Crystal record: Eu2H3I (P-3m1)

Eu2H3I was derived from Eu2H3Cl (P-3m1) by replacing Cl by I.

Our DFT code relaxed the cell in PBEsol, with our DFT code's soft PAW datasets, plane waves to 420 eV, Gaussian smearing of 0.1 eV. That geometry also served for the hybrid M06-SX (VASP).

Computing times, on virtual CPUs of a shared AMD EPYC server
Method | k-points | One run
PBEsol (our DFT code) | 11×11×6 | 60 s on 1 CPU
r2SCAN (VASP) | 11×11×6 | not given
mTASK (VASP) | 11×11×6 | not given
HSE06 (our DFT code) | 10×10×6 | 52 s on 16 CPUs
M06-SX (VASP) | 6×6×3 | not given
One run is the wall time to compute the 6-atom cell from scratch, at fixed geometry with those k-points, plus any analysis of its bands, orbitals and charges, which differs between methods.

Spin-orbit coupling is left out of the properties listed below, though the crystal holds I. The formation energy's elemental references include the I2 molecule. PBEsol: Without U the 4f levels lie too near the Fermi level. M06-SX: This functional is sensitive to the grids and potentials, which mostly move a gap by under 0.2 eV, but at times by about 0.5 eV; an open 4f shell can settle in one of several states. M06-SX is a screened hybrid meta-GGA of the Minnesota family, meant for both molecules and solids. Bulk Eu2H3I was computed with parallel spins. At its relaxed geometry under PBEsol, the lower of two antiparallel starts ends within 15 meV per magnetic atom, so the true order is left open.

The crystal is trigonal (P-3m1). Its primitive cell in JSON:
{"lattice_angstrom": [[2.0159, -3.4916, 0.0], [2.0159, 3.4916, 0.0], [0.0, 0.0, 7.3058]], "species": ["H", "H", "H", "I", "Eu", "Eu"], "fractional": [[0.0, 0.0, 0.0], [0.3333, 0.6667, 0.8589], [0.6667, 0.3333, 0.1411], [0.0, 0.0, 0.5], [0.3333, 0.6667, 0.1792], [0.6667, 0.3333, 0.8208]]}

Band gap (eV): PBEsol gives 0.00, M06-SX gives 1.62
Formation energy (eV/atom): PBEsol gives −0.988
Spin moment per atom (μB): PBEsol gives 2.33, M06-SX gives 2.33
Volume per atom (Å³): PBEsol gives 17.14

It has no band gap in PBEsol. The hybrid HSE06 in our DFT code disagrees on the volume per atom, giving 19.06 Å³. The machine-learned potential SevenNet-l3i5 disagrees on the volume per atom, giving 18.82 Å³.

At 0 K, PBEsol finds no imaginary vibration at the zone centre.